Relaxed structures: YRhPt2

One point defect at a time was put into YRhPt2: Pt-on-Y antisite; Y interstitial. The perfect cell has 32 atoms. Its lattice was held, and the atoms relaxed.

A neutral Pt-on-Y antisite in YRhPt2 (P4/mmm), 32-atom cell, relaxed in r2SCAN:
{"group": "I4/mmm", "cell": {"a": 11.418, "c": 8.261}, "sites": [["Pt", "2a", 0, 0, 0], ["Pt", "16k", 0.125, 0.375, 0.25], ["Pt", "16m", 0.1223, 0.1223, 0.243], ["Rh", "8i", 0, 0.2407, 0], ["Rh", "8j", 0, 0.2496, 0.5], ["Y", "2b", 0, 0, 0.5], ["Y", "4c", 0, 0.5, 0], ["Y", "8h", 0.2476, 0.2476, 0.5]]}

A neutral Pt-on-Y antisite in YRhPt2 (P4/mmm), 32-atom cell, relaxed in PBEsol:
{"group": "I4/mmm", "cell": {"a": 11.322, "c": 8.197}, "sites": [["Pt", "2a", 0, 0, 0], ["Pt", "16k", 0.1251, 0.3749, 0.25], ["Pt", "16m", 0.1224, 0.1224, 0.2435], ["Rh", "8i", 0, 0.2413, 0], ["Rh", "8j", 0, 0.2495, 0.5], ["Y", "2b", 0, 0, 0.5], ["Y", "4c", 0, 0.5, 0], ["Y", "8h", 0.2479, 0.2479, 0.5]]}

A neutral Y interstitial in YRhPt2 (P4/mmm), 32-atom cell, relaxed in r2SCAN:
{"group": "I4/mmm", "cell": {"a": 11.418, "c": 8.261}, "sites": [["Pt", "8h", 0.14, 0.14, 0.5], ["Pt", "8h", 0.1585, 0.1585, 0], ["Pt", "16l", 0.1169, 0.381, 0.5], ["Rh", "4d", 0, 0.5, 0.25], ["Rh", "4e", 0, 0, 0.3337], ["Rh", "8f", 0.25, 0.25, 0.25], ["Y", "2a", 0, 0, 0], ["Y", "16n", 0, 0.249, 0.2502]]}

A neutral Y interstitial in YRhPt2 (P4/mmm), 32-atom cell, relaxed in PBEsol:
{"group": "I4/mmm", "cell": {"a": 11.322, "c": 8.197}, "sites": [["Pt", "8h", 0.139, 0.139, 0.5], ["Pt", "8h", 0.1577, 0.1577, 0], ["Pt", "16l", 0.117, 0.3806, 0.5], ["Rh", "4d", 0, 0.5, 0.25], ["Rh", "4e", 0, 0, 0.3295], ["Rh", "8f", 0.25, 0.25, 0.25], ["Y", "2a", 0, 0, 0], ["Y", "16n", 0, 0.249, 0.2498]]}
